Triclinic Zn3CdSb8 from first principles

Zn3CdSb8 was modelled from ZnP2 (Pna21) by replacing P by Sb, then replacing 25% of the Zn by Cd in an ordered pattern.

HSE06: hybrid DFT, gave the structure
r2SCAN: meta-GGA DFT, relaxed for itself
PET-OMat-S: machine-learned potential, relaxed for itself

Computing times, on virtual CPUs of a shared AMD EPYC server
Method | k-points | One run
HSE06 | 2×3×3 | 2 min on 2 CPUs
r2SCAN | 3×5×5 | 2.3 min on 2 CPUs
PET-OMat-S | n/a | under 1 s on 1 CPU
One run is the wall time to compute the 12-atom cell from scratch, at fixed geometry with those k-points, plus any analysis of its bands, orbitals and charges, which differs between methods. Semilocal runs correct the energies, forces and stresses of HSE06 for a coarse k-mesh, and a single run's time leaves them out.

Spin-orbit coupling is left out of the properties listed below, though the crystal holds Sb. The HSE06 k-mesh is coarse, which can put its gap about 0.05 eV off.

data_Zn3CdSb8
_symmetry_space_group_name_H-M 'P1'
_symmetry_Int_Tables_number 1
_cell_length_a 6.021
_cell_length_b 6.022
_cell_length_c 10.785
_cell_angle_alpha 89.69
_cell_angle_beta 89.7
_cell_angle_gamma 89.85
loop_
_atom_site_label
_atom_site_fract_x
_atom_site_fract_y
_atom_site_fract_z
Sb1 0.2362 0.8255 0.9943
Sb2 0.7592 0.3378 0.9909
Sb3 0.7376 0.3389 0.5016
Sb4 0.272 0.8344 0.5046
Sb5 0.5703 0.6614 0.1468
Sb6 0.4126 0.1746 0.8467
Sb7 0.0941 0.1841 0.3599
Sb8 0.9169 0.6811 0.6502
Cd1 0.8969 0.9951 0.1502
Zn1 0.0977 0.4963 0.8511
Zn2 0.4054 0.5012 0.3592
Zn3 0.6011 0.0016 0.6445

Property | HSE06 | r2SCAN | PET-OMat-S
Band gap (eV) | 1.16 | 0.79 | n/a
Formation energy (eV/atom) | −0.101 | −0.073 | −0.003
Volume per atom (Å³) | 32.59 | 32.31 | 33.67
Bulk modulus (GPa) | n/a | n/a | 35

In HSE06 the gap is direct.

At 0 K, HSE06 finds no imaginary vibration at the zone centre. Its HSE06 energy of mixing from ZnSb2 and CdSb2 in the Pna21 structure is +5 meV/atom.